Hexagonal ZrNbCrC from first principles

ZrNbCrC was modelled from ZrTaCrC (P-6m2; itself made from Nb2AlC by substitution) by replacing Ta by Nb.

We optimised the atoms and lattice with plane-wave r2SCAN in VASP, keeping the symmetry. For comparison we relaxed it with PBEsol (VASP).

Computing times, on virtual CPUs of a shared Intel Xeon server
Method | k-points | One run
r2SCAN (VASP) | 15×15×3 | not given
PBEsol (VASP) | 15×15×3 | not given
PBEsol+DMFT (w2dynamics) | 14×14×4 | 16 min on 8 CPUs
One run is the wall time to compute the 8-atom cell from scratch, at fixed geometry with those k-points, plus any analysis of its bands, orbitals and charges, which differs between methods. DMFT's k-points and times are for primitive cells, which can have fewer atoms, and one run covers its bands and all the iterations of its loop.

A machine-learned potential finds that this structure, once disturbed, distorts and gains at least 60 meV per atom. r2SCAN tends to overstate a metal's moments. The formation energy's elemental references include diamond-cubic C. The density of states is a broadened average over interpolated bands, and can be 20% or more from the value at the Fermi level itself. The spins were started parallel, and another order may lie lower.

The crystal is hexagonal (P-6m2). Its primitive cell in JSON:
{"lattice_angstrom": [[3.0533, 0.0, 0.0], [-1.5267, 2.6443, 0.0], [0.0, 0.0, 14.8903]], "species": ["C", "C", "Cr", "Cr", "Zr", "Zr", "Nb", "Nb"], "fractional": [[0.0, 0.0, 0.7249], [0.0, 0.0, 0.2751], [0.6667, 0.3333, 0.339], [0.6667, 0.3333, 0.661], [0.3333, 0.6667, 0.8237], [0.3333, 0.6667, 0.1763], [0.3333, 0.6667, 0.5], [0.6667, 0.3333, 0.0]]}

At 0 K, the machine-learned potential PET-OMat-S finds it unstable, with imaginary vibration at the zone centre (down to 66i cm⁻¹).

Formation energy (eV/atom): r2SCAN gives −0.042, PBEsol gives −0.059
Spin moment per atom (μB): r2SCAN gives 0.47, PBEsol gives 0.14
Volume per atom (Å³): r2SCAN gives 15.03, PBEsol gives 14.15
Density of states at E_F (states/eV per atom): r2SCAN gives 0.74, PBEsol gives 1.05

It has no band gap in r2SCAN, and the states at the Fermi level are mainly Cr d, Nb d and Zr d. RPA@PBEsol in the program VASP has no result, as its orbitals don't keep the cell's spin state. Dynamical mean-field theory (PBEsol+DMFT in w2dynamics; U = 4.5 eV and J = 0.7 eV on Cr d; U = 3 eV and J = 0.48 eV on Nb d) describes the paramagnet at 600 K. Such results depend on U and J. The paramagnet is a Fermi liquid. It has a mass enhancement of 1.4 and unscreened d moments of up to 0.7 μB.